Orthorhombic YCrSi2O7 from first principles

The starting structure is that of GdMnGe2O7 (Cmme), with Mn replaced by Cr, Ge replaced by Si, and Gd replaced by Y.

Method
VASP relaxed the atoms and the lattice in PBE+U, with PBE PAW potentials (O, Si, Cr_pv, Y_sv), a 520 eV cutoff, Gaussian smearing of 0.05 eV, U = 3.7 eV on Cr d and 4×4×5 k-points along the computed cell's own vectors. r2SCAN was run once at that geometry, with no U, from the same starting spins. Its potential for Cr has the 3p shell in the core. The spins are collinear and spin–orbit coupling is left out, so no moment has an orbital part. An atom's moment is the part within a sphere round it, so the atoms' moments needn't add up to the cell's. In a test, such moments on V to Ni lay typically 0.2 to 0.4 μB from measured ordered moments. In a test, a search of spin orders like the one below ended with antiparallel spins for three in four known antiferromagnets, and with parallel ones for seven in eight ferromagnets.

Computing times, on virtual CPUs of a shared server
Method | k-points | Work | Runs | Total CPU time
PBE+U (VASP) | 4×4×5 | 1 cell of 22 atoms, relaxed | 3 | 55 min
r2SCAN (VASP) | 4×4×5 | 1 cell of 22 atoms, fixed geometry | 1 | 40 min
A total includes any relaxation, mostly from another method's geometry, and further runs for band edges, spin states, other properties or references, whose cells and meshes can differ.

The PBE+U formation energy is against the pure elements, each relaxed by the same method but with no U on Cr. It includes the fitted corrections of Wang et al. (2021) that the Materials Project uses: −0.687 eV for each O and −1.999 eV for each Cr. In a test on known compounds, such values lay typically 0.05 eV per atom from measured enthalpies, and over 0.18 in one case of ten. It doesn't show whether the crystal is stable against other compounds.

Structure
The crystal is orthorhombic, Cmme (No. 67), with a = 7.732 Å, b = 13.486 Å, c = 4.569 Å. These and the sites are of the conventional cell, and the computed one has 22 atoms.

Element | Site | Position | Spin moment in PBE+U (μB) | Spin moment in r2SCAN (μB)
O | 4g | 0, 1/4, 0.3139 | −0.04 | −0.03
O | 16o | 0.3353, 0.1434, 0.2550 | 0.01 | 0.02
O | 8m | 0, 0.0550, 0.2631 | 0.00 | 0.00
Si | 8m | 0, 0.1386, 0.5167 | 0.00 | 0.01
Cr | 4e | 1/4, 1/4, 0 | 2.89 | 2.83
Y | 4a | 1/4, 0, 0 | 0.00 | 0.00

Results
Net spin moment of the 22-atom cell: PBE+U gives 6.00 μB, r2SCAN gives 6.00 μB
Formation energy: PBE+U gives −3.152 eV/atom
Volume: PBE+U gives 10.83 Å³ per atom

In PBE+U the state given has parallel spins, and a gap at the computed k-points. Its spins started with sizes of 4 μB on Cr. The crystal was first relaxed from a start with parallel spins, and one other pattern of signs was then tried at that geometry. The first state is the one given. The other had antiparallel spins that cancel, and lay within 1 meV per atom of Cr of it, above or below. So small a difference leaves the true order open. The relaxation kept the symmetry of the atoms and their starting spins. Any distortions of under 0.02 Å were then averaged out.